Computed properties of Pt2ZnCoO4 (P2/m)

This crystal was derived from Pt2HgCoO4 (P2/m; itself made from PtCoO2 by substitution) by replacing Hg by Zn.

The DFT code relaxed the cell in PBEsol, with the DFT code's soft PAW datasets, plane waves to 420 eV, Gaussian smearing of 0.1 eV. A copy was also relaxed with the machine-learned potential MACE-MPA-0.

Computing times, on virtual CPUs of a shared Intel Xeon (Granite Rapids) server
Method | k-points | One run
PBEsol | 7×13×6 | 1.7 min on 1 CPU
r2SCAN | 7×13×6 | 3 min on 1 CPU
MACE-MPA-0 | n/a | under 1 s on 1 CPU
One run is the wall time to compute the 8-atom cell from scratch, at fixed geometry with those k-points, plus any analysis of its bands, orbitals and charges, which differs between methods.

The density of states is a broadened average over interpolated bands, and can be 20% or more from the value at the Fermi level itself. In a related crystal, the density of states at E_F still moved on a denser k-mesh. The properties listed below are for a state with no moment on Co. The k-mesh alone can make changes of about 3% in the density of states, so its trend here is hardly resolved. A review of the runs doubts the density of states, as the average over energy may be far from the value at the Fermi level itself, and can even change the other way.

The crystal is monoclinic (P2/m). Its primitive cell in POSCAR format:
Pt2ZnCoO4
1.0
5.0219 0 -0.0153
0 2.8278 0
-1.6919 0 6.001
O Co Pt Zn
4 1 2 1
Direct
0.9066 0 0.669
0.0934 0 0.331
0.3666 0.5 0.6745
0.6334 0.5 0.3255
0 0.5 0.5
0 0 0
0.5 0.5 0
0.5 0 0.5

Property | PBEsol | MACE-MPA-0
Formation energy (eV/atom) | −0.883 | n/a
Volume per atom (Å³) | 10.64 | 11.21
Bulk modulus (GPa) | n/a | 142
Density of states at E_F (states/eV per atom) | 0.59 | n/a

It has no band gap in PBEsol, and the states at the Fermi level are mainly Pt d, Co d and O p.

At 0 K, MACE-MPA-0 finds no imaginary vibration in a supercell of 32 atoms.